Relaxed structures: Al5PSb4

Films of Al5PSb4 with (100) faces were cut to different thicknesses. Each has the bulk's composition, and bare surfaces. Indices refer to the conventional cell of the ordered crystal (I-4). The in-plane lattice was held at the bulk's, and all atoms relaxed.

Al5PSb4 (I-4), relaxed in PBEsol:
{"group": "I-4", "cell": {"a": 9.499, "c": 6.014}, "sites": [["Al", "2d", 0, 0.5, 0.75], ["Al", "8g", 0.0924, 0.1861, 0.2739], ["P", "2b", 0, 0, 0.5], ["Sb", "8g", 0.1009, 0.706, 0.0009]]}

The (100) surface of Al5PSb4 (I-4), 4.7 Å film, relaxed in PBEsol:
10
Lattice="9.4989 0 0 0 6.0144 0 0 0 16.9138" pbc="T T F"
Sb 1.76 3.098 6.645
Sb 8.995 0.303 7.081
Al 3.607 4.49 7.925
Al 2.426 1.102 8.233
P 4.749 0.55 8.457
Al 0 4.02 8.457
Al 7.073 1.102 8.681
Al 5.892 4.49 8.988
Sb 0.504 0.303 9.833
Sb 7.739 3.098 10.269

The (100) surface of Al5PSb4 (I-4), 9.5 Å film, relaxed in PBEsol:
20
Lattice="9.4989 0 0 0 6.0144 0 0 0 21.6633" pbc="T T F"
Sb 9.089 0.315 6.56
Sb 1.521 2.454 7.146
Al 7.109 1.017 8.166
P 4.901 0.095 8.378
Al 0.251 4.501 8.382
Al 3.119 4.436 8.524
Al 2.985 1.395 9.156
Sb 7.548 3.329 9.369
Al 5.627 4.916 10.303
Sb 1.027 0.097 10.564
Sb 3.723 3.104 11.099
Al 8.622 1.909 11.36
Sb 6.7 0.322 12.295
Al 1.765 4.402 12.507
Al 1.631 1.428 13.14
Al 4.498 1.494 13.281
P 9.347 3.102 13.286
Al 7.139 4.024 13.497
Sb 3.229 5.461 14.518
Sb 5.159 3.322 15.104

The (100) surface of Al5PSb4 (I-4), 14.2 Å film, relaxed in PBEsol:
30
Lattice="9.4989 0 0 0 6.0144 0 0 0 26.4129" pbc="T T F"
Sb 8.966 0.276 6.44
Sb 1.474 2.436 7.157
Al 7.043 1.003 8.063
Al 3.07 4.489 8.181
Al 0.061 4.473 8.315
P 4.844 0.13 8.455
Al 2.921 1.45 9.247
Sb 7.509 3.197 9.451
Al 5.576 4.817 10.289
Sb 0.958 5.972 10.374
Sb 3.739 3.09 11.208
Al 8.641 1.705 11.38
Sb 6.724 0.092 12.294
Al 1.729 4.412 12.35
Al 4.749 1.602 13.206
P 0 3.007 13.206
Sb 2.775 0.092 14.118
Al 7.77 4.412 14.063
Al 0.858 1.705 15.033
Sb 5.76 3.09 15.205
Sb 8.54 5.972 16.039
Al 3.923 4.817 16.124
Sb 1.99 3.197 16.962
Al 6.578 1.45 17.166
P 4.655 0.13 17.958
Al 9.438 4.473 18.098
Al 6.428 4.489 18.232
Al 2.455 1.003 18.35
Sb 8.025 2.436 19.256
Sb 0.533 0.276 19.973

The (100) surface of Al5PSb4 (I-4), 19.0 Å film, relaxed in PBEsol:
40
Lattice="9.4989 0 0 0 6.0144 0 0 0 31.1624" pbc="T T F"
Sb 8.985 0.241 6.443
Sb 1.467 2.42 7.14
Al 7.057 0.971 8.062
Al 3.058 4.505 8.127
Al 0.08 4.457 8.335
P 4.86 0.102 8.477
Al 2.922 1.436 9.222
Sb 7.514 3.17 9.439
Al 5.586 4.775 10.305
Sb 0.97 5.979 10.388
Sb 3.719 3.068 11.193
Al 8.641 1.703 11.387
Sb 6.743 0.065 12.299
Al 1.741 4.419 12.365
Al 4.741 1.562 13.163
P 9.486 3.034 13.204
Al 7.746 4.405 14.118
Sb 2.805 0.053 14.168
Al 0.877 1.697 14.97
Sb 5.682 3.062 15.134
Sb 8.566 0.054 16.029
Al 3.872 4.704 16.192
Al 6.503 1.398 17.044
Sb 1.945 3.06 16.994
P 4.762 0.027 17.958
Al 0.008 4.569 18
Al 3.008 1.412 18.798
Sb 7.505 3.072 18.863
Al 5.608 4.711 19.775
Sb 1.03 0.061 19.969
Sb 3.78 2.972 20.774
Al 8.662 1.768 20.858
Sb 6.734 0.163 21.723
Al 1.828 4.443 21.94
P 9.388 3.109 22.685
Al 4.67 1.45 22.827
Al 1.691 1.498 23.036
Al 7.191 3.978 23.101
Sb 3.282 5.427 24.022
Sb 5.263 3.248 24.719
